Relaxed structures: HfMoN2

Hydrostatic pressure was applied to HfMoN2. The atoms and the lattice relaxed at each pressure.

HfMoN2 (P-6m2), at 4 GPa, relaxed in r2SCAN (VASP):
{"group": "P-6m2", "cell": {"a": 3.141, "c": 10.192}, "sites": [["Hf", "2h", "1/3", "2/3", 0.3579], ["Mo", "2g", 0, 0, 0.1268], ["N", "1b", 0, 0, 0.5], ["N", "1c", "1/3", "2/3", 0], ["N", "2i", "2/3", "1/3", 0.2481]]}

HfMoN2 (P-6m2), at 4 GPa, relaxed in PBEsol (VASP):
{"group": "P-6m2", "cell": {"a": 3.102, "c": 10.218}, "sites": [["Hf", "2h", "1/3", "2/3", 0.3594], ["Mo", "2g", 0, 0, 0.1281], ["N", "1b", 0, 0, 0.5], ["N", "1c", "1/3", "2/3", 0], ["N", "2i", "2/3", "1/3", 0.2442]]}

HfMoN2 (P-6m2), at 8 GPa, relaxed in r2SCAN (VASP):
{"group": "P-6m2", "cell": {"a": 3.126, "c": 10.165}, "sites": [["Hf", "2h", "1/3", "2/3", 0.3583], ["Mo", "2g", 0, 0, 0.127], ["N", "1b", 0, 0, 0.5], ["N", "1c", "1/3", "2/3", 0], ["N", "2i", "2/3", "1/3", 0.2478]]}

HfMoN2 (P-6m2), at 8 GPa, relaxed in PBEsol (VASP):
{"group": "P-6m2", "cell": {"a": 3.087, "c": 10.195}, "sites": [["Hf", "2h", "1/3", "2/3", 0.3598], ["Mo", "2g", 0, 0, 0.1282], ["N", "1b", 0, 0, 0.5], ["N", "1c", "1/3", "2/3", 0], ["N", "2i", "2/3", "1/3", 0.2441]]}

HfMoN2 (P-6m2), at 12 GPa, relaxed in r2SCAN (VASP):
{"group": "P-6m2", "cell": {"a": 3.111, "c": 10.139}, "sites": [["Hf", "2h", "1/3", "2/3", 0.3586], ["Mo", "2g", 0, 0, 0.1272], ["N", "1b", 0, 0, 0.5], ["N", "1c", "1/3", "2/3", 0], ["N", "2i", "2/3", "1/3", 0.2475]]}

HfMoN2 (P-6m2), at 12 GPa, relaxed in PBEsol (VASP):
{"group": "P-6m2", "cell": {"a": 3.072, "c": 10.173}, "sites": [["Hf", "2h", "1/3", "2/3", 0.3601], ["Mo", "2g", 0, 0, 0.1282], ["N", "1b", 0, 0, 0.5], ["N", "1c", "1/3", "2/3", 0], ["N", "2i", "2/3", "1/3", 0.244]]}
